TlCuBiCl6 (C2)

The starting structure is a calculated one from the Alexandria database (agm005089262).

The geometry is from HSE06 (our DFT code, 420 eV cutoff) under symmetry constraints. Values from r2SCAN (our DFT code) and the machine-learned potential PET-OMat-S follow a separate relaxation.

Computing times, on virtual CPUs of a shared AMD EPYC server
Method | k-points | One run
HSE06 (our DFT code) | 4×4×4 | 2.3 min on 4 CPUs
r2SCAN (our DFT code) | 4×4×4 | 1.9 min on 1 CPU
r2SCAN+rVV10 (our DFT code) | 4×4×4 | 83 s on 1 CPU
PET-OMat-S | n/a | under 1 s on 1 CPU
One run is the wall time to compute the 9-atom cell from scratch, at fixed geometry with those k-points, plus any analysis of its bands, orbitals and charges, which differs between methods.

Spin-orbit coupling is left out of the properties listed below, though the crystal holds Bi and Tl. Bulk TlCuBiCl6 was computed with parallel spins. At its relaxed geometry under PBEsol, the lower of two antiparallel starts ends within 15 meV per magnetic atom, so the true order is left open. That test may not hold for HSE06, which finds much larger moments.

The crystal is monoclinic (C2). Its primitive cell in extended XYZ format, in Å:
9
Lattice="3.543 -5.7523 0.0272 3.543 5.7523 0.0272 -0.6564 0 7.0817" pbc="T T T"
Cl 3.954 -0.355 5.03
Cl 2.475 -0.355 2.106
Cl 4.301 -3.593 4.821
Cl 2.128 -3.593 2.315
Cl 4.291 3.588 5.294
Cl 2.138 3.588 1.842
Cu 3.215 -1.966 3.568
Tl 3.543 5.739 0.027
Bi 3.215 1.966 3.568

At 0 K, PBEsol in our DFT code finds no imaginary vibration at the zone centre.

Band gap (eV): HSE06 gives 2.30, r2SCAN gives 0.93
Formation energy (eV/atom): HSE06 gives −0.944, r2SCAN gives −1.020, PET-OMat-S gives −1.023
Spin moment per atom (μB): HSE06 gives 0.11, r2SCAN gives 0.11
Volume per atom (Å³): HSE06 gives 32.10, r2SCAN gives 30.60, PET-OMat-S gives 31.87

Local-orbital LDA in the program GPAW disagrees on the band gap, giving 0.25 eV. PBEsol in our DFT code disagrees on the band gap, giving 0.27 eV. PBEsol+DMFT in the program w2dynamics has no result, as its Monte Carlo chains kept copper's hole in too low an orbital.